Relaxed structures: VCr5

In VCr5, every V atom was replaced by Mn, Nb or Ta. Each began in the structure of VCr5, and the atoms and the lattice relaxed within its symmetry.

VCr5 (Cmmm), relaxed in PBEsol:
{"group": "Cmmm", "cell": {"a": 4.01, "b": 12.022, "c": 2.835}, "sites": [["Cr", "2c", 0, 0.5, 0.5], ["Cr", "4i", 0, 0.3326, 0], ["Cr", "4j", 0, 0.1689, 0.5], ["V", "2a", 0, 0, 0]]}

NbCr5 (Cmmm), relaxed in PBEsol:
{"group": "Cmmm", "cell": {"a": 4.123, "b": 12.269, "c": 2.904}, "sites": [["Cr", "2c", 0, 0.5, 0.5], ["Cr", "4i", 0, 0.3294, 0], ["Cr", "4j", 0, 0.1747, 0.5], ["Nb", "2a", 0, 0, 0]]}

TaCr5 (Cmmm), relaxed in PBEsol:
{"group": "Cmmm", "cell": {"a": 4.135, "b": 12.238, "c": 2.911}, "sites": [["Cr", "2c", 0, 0.5, 0.5], ["Cr", "4i", 0, 0.33, 0], ["Cr", "4j", 0, 0.1751, 0.5], ["Ta", "2a", 0, 0, 0]]}

TaCr5 (Cmmm), held on the lattice of VCr5, relaxed in PBEsol:
{"group": "Cmmm", "cell": {"a": 4.01, "b": 12.022, "c": 2.835}, "sites": [["Cr", "2c", 0, 0.5, 0.5], ["Cr", "4i", 0, 0.3301, 0], ["Cr", "4j", 0, 0.1747, 0.5], ["Ta", "2a", 0, 0, 0]]}
